Relaxed structures: BaTiO3

In BaTiO3, a fraction x of the Ba atoms was replaced by Sr. Every composition used one cell of 15 atoms with 3 of these sites, and the atoms and the lattice relaxed.

Ba2SrTi3O9 (P-3m1), unstable to distortion according to a learned potential, relaxed in LDA (Quantum ESPRESSO):
{"group": "P-3m1", "cell": {"a": 5.542, "c": 6.779}, "sites": [["Ba", "2d", "1/3", "2/3", 0.3334], ["O", "3e", 0, 0.5, 0], ["O", "6i", 0.1651, 0.3302, 0.6704], ["Sr", "1a", 0, 0, 0], ["Ti", "1b", 0, 0, 0.5], ["Ti", "2d", "1/3", "2/3", 0.8352]]}

BaSr2Ti3O9 (P-3m1), relaxed in LDA (Quantum ESPRESSO):
{"group": "P-3m1", "cell": {"a": 5.501, "c": 6.729}, "sites": [["Ba", "1a", 0, 0, 0], ["O", "3e", 0, 0.5, 0], ["O", "6i", 0.1683, 0.3366, 0.6628], ["Sr", "2d", "1/3", "2/3", 0.3359], ["Ti", "1b", 0, 0, 0.5], ["Ti", "2d", "1/3", "2/3", 0.8321]]}
